Relaxed structures: Y3RhSi3

In Y3RhSi3, one Si atom in 12 (next to 1 Rh, 1 Si and 7 Y) was replaced by Ge or Bi. All runs used one cell of 28 atoms, in which the atoms and the lattice relaxed.

Y3RhSi3 (P-1), relaxed in r2SCAN:
{"group": "P-1", "cell": {"a": 4.226, "b": 5.697, "c": 12.859, "alpha": 88.42, "beta": 80.55, "gamma": 68.23}, "sites": [["Rh", "2i", 0.3308, 0.922, 0.4164], ["Si", "2i", 0.088, 0.2802, 0.5437], ["Si", "2i", 0.3109, 0.1408, 0.2373], ["Si", "2i", 0.4623, 0.1511, 0.9243], ["Y", "2i", 0.0157, 0.7409, 0.2277], ["Y", "2i", 0.1809, 0.7173, 0.921], ["Y", "2i", 0.3533, 0.6694, 0.624]]}

Y3RhSi3 (P-1), relaxed in PBEsol:
{"group": "P-1", "cell": {"a": 4.187, "b": 5.646, "c": 12.726, "alpha": 88.41, "beta": 80.54, "gamma": 68.23}, "sites": [["Rh", "2i", 0.3306, 0.9229, 0.416], ["Si", "2i", 0.0873, 0.2815, 0.5439], ["Si", "2i", 0.3107, 0.1409, 0.2377], ["Si", "2i", 0.462, 0.151, 0.9249], ["Y", "2i", 0.0162, 0.74, 0.2275], ["Y", "2i", 0.1812, 0.7168, 0.9207], ["Y", "2i", 0.3541, 0.667, 0.6247]]}

Y3RhSi3 (P-1), relaxed in HSE06:
{"group": "P-1", "cell": {"a": 4.216, "b": 5.685, "c": 12.814, "alpha": 88.56, "beta": 80.55, "gamma": 68.24}, "sites": [["Rh", "2i", 0.33, 0.9219, 0.4179], ["Si", "2i", 0.0885, 0.2793, 0.5436], ["Si", "2i", 0.3104, 0.1414, 0.2377], ["Si", "2i", 0.4615, 0.153, 0.9241], ["Y", "2i", 0.015, 0.7423, 0.2275], ["Y", "2i", 0.1809, 0.7172, 0.921], ["Y", "2i", 0.3531, 0.67, 0.6238]]}

Y3RhSi3 (P-1), relaxed in HISS:
{"group": "P-1", "cell": {"a": 4.211, "b": 5.673, "c": 12.795, "alpha": 84.41, "beta": 80.54, "gamma": 68.21}, "sites": [["Rh", "2i", 0.2511, 0.0787, 0.4186], ["Si", "2i", 0.3683, 0.7203, 0.5432], ["Si", "2i", 0.3858, 0.1521, 0.0762], ["Si", "2i", 0.452, 0.8585, 0.2374], ["Y", "2i", 0.0236, 0.3293, 0.6236], ["Y", "2i", 0.102, 0.7171, 0.079], ["Y", "2i", 0.2428, 0.7425, 0.7722]]}

Ge substituting for Si (next to 1 Rh, 1 Si and 7 Y) in Y3RhSi3 (P-1), 1 in 12, relaxed in r2SCAN:
28
Lattice="-5.2945 2.1135 -0.0035 5.2945 6.3406 0.0042 -0.4641 -2.1146 -12.7079" pbc="T T T"
Si 0.367 -0.002 -11.737
Y -1.926 2.108 -11.7
Si 0.364 4.227 -11.736
Y 3.366 4.231 -11.696
Y -4.286 0.001 -9.815
Y 1.01 2.112 -9.814
Si -1.104 -0.001 -9.691
Si -1.1 4.226 -9.691
Y -2.041 2.113 -7.93
Y 3.25 4.226 -7.932
Rh 0.137 0.002 -7.418
Rh 0.137 4.224 -7.42
Si 1.223 2.112 -6.916
Si 1.227 6.341 -6.917
Si -1.701 0.002 -5.801
Si -1.698 4.224 -5.801
Rh -0.61 2.112 -5.292
Rh -0.63 6.341 -5.336
Y -3.719 2.121 -4.796
Y 1.572 4.22 -4.795
Si 0.644 2.114 -3.014
Ge 0.709 6.339 -3.001
Y -1.469 4.236 -2.895
Y 3.841 6.33 -2.891
Y -3.828 2.122 -0.991
Si -0.836 2.113 -0.964
Y 1.463 4.218 -0.986
Si -0.86 6.341 -0.925

Ge substituting for Si (next to 1 Rh, 1 Si and 7 Y) in Y3RhSi3 (P-1), 1 in 12, relaxed in PBEsol:
28
Lattice="-5.2472 2.0938 -0.003 5.2472 6.2817 0.0036 -0.4588 -2.0947 -12.5752" pbc="T T T"
Si 0.363 -0.002 -11.623
Y -1.911 2.088 -11.574
Si 0.362 4.188 -11.623
Y 3.335 4.192 -11.571
Y -4.242 0 -9.714
Y 1.007 2.093 -9.713
Si -1.093 0 -9.585
Si -1.09 4.187 -9.586
Y -2.034 2.094 -7.856
Y 3.21 4.186 -7.857
Rh 0.133 0.001 -7.348
Rh 0.133 4.186 -7.348
Si 1.221 2.093 -6.846
Si 1.225 6.282 -6.845
Si -1.692 0.002 -5.739
Si -1.689 4.185 -5.739
Rh -0.615 6.282 -5.269
Rh -0.598 2.093 -5.23
Y -3.673 2.102 -4.737
Y 1.571 4.18 -4.736
Si 0.639 2.095 -2.987
Ge 0.695 6.28 -2.975
Y -1.463 4.194 -2.863
Y 3.802 6.274 -2.861
Y -3.791 2.103 -0.984
Y 1.452 4.179 -0.979
Si -0.827 2.093 -0.946
Si -0.849 6.282 -0.912

Ge substituting for Si (next to 1 Rh, 1 Si and 7 Y) in Y3RhSi3 (P-1), 1 in 12, relaxed in HSE06:
28
Lattice="-5.2844 2.1084 -0.0103 5.2845 6.3255 0.0115 -0.4799 -2.1103 -12.6636" pbc="T T T"
Si 0.361 -0.002 -11.692
Y -1.938 2.102 -11.66
Si 0.358 4.217 -11.692
Y 3.345 4.219 -11.649
Y -4.297 0 -9.789
Y 0.989 2.107 -9.781
Si -1.117 -0.001 -9.654
Si -1.112 4.216 -9.653
Y -2.043 2.108 -7.902
Y 3.238 4.215 -7.896
Rh 0.129 0.002 -7.374
Rh 0.129 4.215 -7.375
Si 1.207 2.107 -6.89
Si 1.211 6.326 -6.888
Si -1.7 0.001 -5.784
Si -1.697 4.214 -5.784
Rh -0.617 2.106 -5.293
Rh -0.635 6.325 -5.332
Y -3.722 2.117 -4.788
Y 1.561 4.207 -4.779
Si 0.642 2.109 -3.005
Ge 0.7 6.324 -2.995
Y -1.465 4.222 -2.884
Y 3.835 6.318 -2.873
Y -3.822 2.117 -0.992
Si -0.846 2.107 -0.962
Y 1.459 4.208 -0.979
Si -0.869 6.325 -0.926

Bi substituting for Si (next to 1 Rh, 1 Si and 7 Y) in Y3RhSi3 (P-1), 1 in 12, relaxed in r2SCAN:
28
Lattice="-5.3284 2.1226 0.0081 5.3295 6.3706 -0.0081 -0.4392 -2.1232 -12.8372" pbc="T T T"
Si 0.372 -0.005 -11.806
Y -1.931 2.102 -11.792
Si 0.348 4.253 -11.837
Y 3.388 4.269 -11.809
Y -4.316 -0.004 -9.891
Y 1.016 2.127 -9.921
Si -1.101 -0.001 -9.771
Si -1.093 4.248 -9.78
Y -2.031 2.127 -8.012
Y 3.284 4.244 -8.038
Rh 0.144 0.004 -7.507
Rh 0.145 4.244 -7.515
Si 1.23 2.121 -7.058
Si 1.268 6.373 -7.016
Si -1.695 0.009 -5.867
Si -1.658 4.238 -5.855
Rh -0.638 6.378 -5.498
Rh -0.593 2.116 -5.362
Y -3.685 2.235 -4.934
Y 1.634 4.13 -4.947
Bi 0.861 6.358 -3.067
Si 0.702 2.131 -3.037
Y -1.374 0.028 -2.913
Y -1.488 4.223 -2.891
Si -0.86 2.121 -0.946
Y -3.842 2.181 -0.908
Y 1.452 4.187 -0.918
Si -0.998 6.371 -0.817

Bi substituting for Si (next to 1 Rh, 1 Si and 7 Y) in Y3RhSi3 (P-1), 1 in 12, relaxed in PBEsol:
28
Lattice="-5.2783 2.1039 0.0072 5.2793 6.3142 -0.0074 -0.4369 -2.1043 -12.6941" pbc="T T T"
Si 0.363 -0.005 -11.685
Y -1.917 2.085 -11.657
Si 0.347 4.215 -11.719
Y 3.352 4.231 -11.674
Y -4.272 -0.004 -9.786
Y 1.01 2.109 -9.815
Si -1.096 0 -9.657
Si -1.088 4.21 -9.67
Y 3.24 4.206 -7.955
Y -2.026 2.108 -7.931
Rh 0.138 0.002 -7.427
Rh 0.141 4.208 -7.437
Si 1.228 2.102 -6.976
Si 1.262 6.317 -6.936
Si -1.69 0.011 -5.796
Si -1.655 4.199 -5.793
Rh -0.625 6.321 -5.422
Rh -0.578 2.099 -5.292
Y -3.643 2.207 -4.868
Y 1.629 4.1 -4.88
Si 0.689 2.114 -3.009
Bi 0.838 6.3 -3.024
Y -1.368 0.031 -2.882
Y -1.484 4.182 -2.863
Si -0.842 2.103 -0.931
Y -3.801 2.164 -0.904
Y 1.443 4.147 -0.912
Si -0.977 6.315 -0.815

Bi substituting for Si (next to 1 Rh, 1 Si and 7 Y) in Y3RhSi3 (P-1), 1 in 12, relaxed in HSE06:
28
Lattice="-5.3152 2.1176 0.0024 5.3166 6.3564 -0.0018 -0.4522 -2.1195 -12.7877" pbc="T T T"
Si 0.368 -0.006 -11.758
Y -1.936 2.099 -11.75
Si 0.346 4.242 -11.79
Y 3.37 4.256 -11.762
Y -4.32 -0.004 -9.858
Y 0.998 2.121 -9.88
Si -1.112 -0.002 -9.732
Si -1.102 4.238 -9.739
Y -2.033 2.121 -7.984
Y 3.271 4.235 -8.002
Rh 0.139 0.003 -7.459
Rh 0.139 4.233 -7.466
Si 1.219 2.116 -7.023
Si 1.255 6.357 -6.983
Si -1.695 0.007 -5.849
Si -1.663 4.229 -5.841
Rh -0.643 6.362 -5.48
Rh -0.604 2.112 -5.364
Y -3.685 2.227 -4.918
Y 1.622 4.122 -4.923
Bi 0.85 6.345 -3.057
Si 0.699 2.125 -3.029
Y -1.376 0.029 -2.9
Y -1.484 4.212 -2.881
Si -0.865 2.117 -0.944
Y -3.832 2.176 -0.91
Y 1.449 4.179 -0.913
Si -1 6.356 -0.82

Bi substituting for Si (next to 1 Rh, 1 Si and 7 Y) in Y3RhSi3 (P-1), 1 in 12, relaxed in HISS:
28
Lattice="-5.3017 2.1158 0.0007 5.3032 6.351 0.0001 -0.4552 -2.1179 -12.7687" pbc="T T T"
Si 0.338 4.239 -11.77
Si 0.36 -0.006 -11.739
Y -1.934 2.098 -11.734
Y 3.358 4.252 -11.744
Y 0.992 2.118 -9.863
Y -4.312 -0.004 -9.843
Si -1.114 -0.002 -9.722
Si -1.102 4.235 -9.728
Y -2.026 2.118 -7.972
Y 3.263 4.232 -7.989
Rh 0.141 0.004 -7.439
Rh 0.14 4.229 -7.445
Si 1.216 2.114 -7.006
Si 1.252 6.352 -6.967
Si -1.693 0.005 -5.847
Si -1.666 4.227 -5.839
Rh -0.647 6.356 -5.479
Rh -0.611 2.109 -5.369
Y -3.682 2.224 -4.911
Y 1.611 4.118 -4.915
Bi 0.847 6.339 -3.052
Si 0.697 2.123 -3.017
Y -1.372 0.029 -2.899
Y -1.479 4.208 -2.881
Si -0.858 2.115 -0.946
Y -3.823 2.173 -0.909
Y 1.446 4.177 -0.91
Si -0.995 6.35 -0.819
